Relaxed structures: Pd4PtTe

In Pd4PtTe, every Te atom was replaced by S or Se. Each began in the structure of Pd4PtTe, and the atoms and the lattice relaxed within its symmetry.

Pd4PtSe (C2/m), held on the lattice of Pd4PtTe, relaxed in PBEsol:
{"group": "C2/m", "cell": {"a": 8.735, "b": 4.048, "c": 5.627, "beta": 109.31}, "sites": [["Pd", "4i", 0.1653, 0.5, 0.8357], ["Pd", "4i", 0.1732, 0.5, 0.3309], ["Pt", "2a", 0, 0, 0], ["Se", "2c", 0, 0, 0.5]]}
